Relaxed structures: Zn2InAl3O8

One point defect at a time was put into Zn2InAl3O8: O vacancy (site 5 of 8); Al vacancy (site 3 of 3). The perfect cell has 28 atoms. Its lattice was held, and the atoms relaxed.

A neutral O vacancy (site 5 of 8) in Zn2InAl3O8 (P1), 28-atom cell, relaxed in PBEsol (VASP):
27
Lattice="0 6.2954 0 0.6248 3.1477 -5.462 -8.5317 -1.5739 -0.0033" pbc="T T T"
Al -7.794 7.864 -5.459
Al -7.65 4.731 -5.24
O -4.879 7.849 -5.202
O -4.885 4.739 -5.1
Zn -2.285 4.749 -4.864
Zn -2.288 7.836 -4.93
O -0.318 4.783 -4.825
O -0.324 7.808 -4.847
O -6.981 1.562 -3.755
O -7.024 4.748 -3.526
Al -5.104 1.569 -3.378
Al -5.108 4.723 -3.291
O -3.198 1.573 -3.165
O -3.194 4.708 -3.095
In 0.218 1.702 -2.676
In 0.308 4.639 -2.69
O -5.293 3.12 -2.432
O -5.252 6.32 -2.397
Zn -2.375 3.124 -2.184
Zn -2.665 6.311 -2.09
O -0.72 6.288 -1.703
O -7.359 0.08 -0.652
O -7.359 3.064 -0.671
Al -5.431 0.02 -0.575
Al -5.395 3.122 -0.616
O -3.484 3.121 -0.507
O -3.55 0.018 -0.361

A neutral Al vacancy (site 3 of 3) in Zn2InAl3O8 (P1), 28-atom cell, spin-polarized, relaxed in PBEsol (VASP):
27
Lattice="0 6.2954 0 0.6248 3.1477 -5.462 -8.5317 -1.5739 -0.0033" pbc="T T T"
Al -7.849 4.665 -5.451
Al -7.846 7.859 -5.442
O -4.838 4.766 -5.163
O -4.684 7.993 -5.097
Zn -2.549 7.89 -4.889
Zn -2.233 4.683 -4.782
O -0.54 7.896 -4.755
O -0.3 4.686 -4.75
O -6.986 1.482 -3.775
O -7.029 4.784 -3.76
Al -5.099 1.587 -3.351
Al -5.121 4.743 -3.378
O -3.207 4.716 -3.093
O -3.183 1.567 -3.038
In -8.157 6.284 -2.747
In -7.769 3.127 -2.64
O -5.405 3.166 -2.599
O -5.274 6.305 -2.427
Zn -2.616 3.159 -2.098
Zn -2.564 6.268 -2.105
O -0.677 3.152 -1.764
O -0.656 6.246 -1.751
O -7.337 -0.022 -0.66
Al -5.454 0.057 -0.61
O -7.545 3.095 -0.535
O -3.516 0.078 -0.421
O -3.271 3.086 -0.33
